Relaxed structures: Cu2Ga2SeTe3

The Cu and Ga atoms of Cu2Ga2SeTe3 were arranged in different patterns on the sites that they share. All patterns used one cell of 16 atoms with 8 of these sites, and the atoms and the lattice relaxed.

Cu2Ga2SeTe3 (P1), relaxed in r2SCAN (VASP):
16
Lattice="6.5767 -2.968 0.0159 3.9307 2.9671 5.3175 -2.6449 -5.9344 5.3014" pbc="T T T"
Cu 4.633 -2.969 0.772
Se 5.253 -1.585 2.667
Ga 3.342 -0.144 3.285
Te 1.267 -1.564 4.052
Cu 5.877 -2.969 4.559
Te 3.932 -4.485 5.319
Te 3.931 1.45 5.319
Cu 1.987 -2.969 6.074
Te 0.019 -4.531 6.566
Te 6.595 -1.565 6.582
Ga 4.52 -6.081 7.35
Ga 4.519 -0.147 7.35
Se 2.607 -1.584 7.969
Ga 7.273 -3.112 8.603
Te 5.198 -4.532 9.369
Cu 3.231 -2.969 9.861

Cu2Ga2SeTe3 (started in P1), relaxed in PBEsol (GPAW) (doubtful: it relaxed to a cell whose proportions differ from the given one's by over 8%):
{"group": "C2", "cell": {"a": 13.099, "b": 5.893, "c": 5.889, "beta": 116.34}, "sites": [["Cu", "4c", 0.1192, 0.9998, 0.3568], ["Ga", "4c", 0.1218, 0.4758, 0.882], ["Se", "2a", 0, 0.2284, 0], ["Te", "2b", 0, 0.7485, 0.5], ["Te", "4c", 0.2497, 0.7364, 0.2663]]}

Cu2Ga2SeTe3 (Fmm2), relaxed in r2SCAN (VASP):
{"group": "Fmm2", "cell": {"a": 8.325, "b": 8.379, "c": 11.877}, "sites": [["Cu", "8c", 0, 0.2366, 0.6153], ["Ga", "8d", 0.2397, 0, 0.3749], ["Se", "4a", 0, 0, 0.4992], ["Te", "4a", 0, 0, 0.0054], ["Te", "8b", 0.25, 0.25, 0.2396]]}

Cu2Ga2SeTe3 (Fmm2), relaxed in PBEsol (GPAW) (doubtful: it relaxed to a cell whose proportions differ from the given one's by over 8%):
{"group": "Fmm2", "cell": {"a": 8.311, "b": 8.347, "c": 11.753}, "sites": [["Cu", "8c", 0, 0.2372, 0.6245], ["Ga", "8d", 0.24, 0, 0.3838], ["Se", "4a", 0, 0, 0.5104], ["Te", "4a", 0, 0, 0.0157], ["Te", "8b", 0.25, 0.25, 0.2466]]}

Cu2Ga2SeTe3 (Amm2), relaxed in PBEsol (GPAW) (doubtful: it relaxed to a cell whose proportions differ from the given one's by over 8%):
{"group": "Amm2", "cell": {"a": 8.366, "b": 8.344, "c": 11.758}, "sites": [["Cu", "4c", 0.2675, 0, 0.2559], ["Cu", "4e", 0.5, 0.2286, 0.4824], ["Ga", "4c", 0.2496, 0, 0.7395], ["Ga", "4d", 0, 0.2412, 0.4986], ["Se", "2a", 0, 0, 0.8723], ["Se", "2b", 0.5, 0, 0.3665], ["Te", "2a", 0, 0, 0.3551], ["Te", "2b", 0.5, 0, 0.8791], ["Te", "8f", 0.2638, 0.2353, 0.1183]]}
